Relaxed structures: Y5Mo2O12

In Y5Mo2O12, every O atom was replaced by S or Se. Each began in the structure of Y5Mo2O12, and the atoms and the lattice relaxed within its symmetry.

Y5Mo2S12 (C2/m), relaxed in PBEsol (Quantum ESPRESSO):
{"group": "C2/m", "cell": {"a": 14.709, "b": 6.796, "c": 8.782, "beta": 107.8}, "sites": [["Mo", "4h", 0, 0.2135, 0.5], ["S", "4i", 0.0023, 0, 0.3001], ["S", "4i", 0.0057, 0.5, 0.6877], ["S", "8j", 0.148, 0.2542, 0.0673], ["S", "8j", 0.1684, 0.2545, 0.5862], ["Y", "2a", 0, 0, 0], ["Y", "4i", 0.1797, 0.5, 0.3284], ["Y", "4i", 0.2011, 0.5, 0.856]]}

Y5Mo2Se12 (C2/m), relaxed in PBEsol (Quantum ESPRESSO):
{"group": "C2/m", "cell": {"a": 15.4, "b": 7.115, "c": 9.189, "beta": 107.95}, "sites": [["Mo", "4h", 0, 0.2108, 0.5], ["Se", "4i", 0.0043, 0, 0.2982], ["Se", "4i", 0.0073, 0.5, 0.689], ["Se", "8j", 0.1463, 0.2559, 0.065], ["Se", "8j", 0.17, 0.2543, 0.5889], ["Y", "2a", 0, 0, 0], ["Y", "4i", 0.1781, 0.5, 0.3299], ["Y", "4i", 0.2034, 0.5, 0.8571]]}
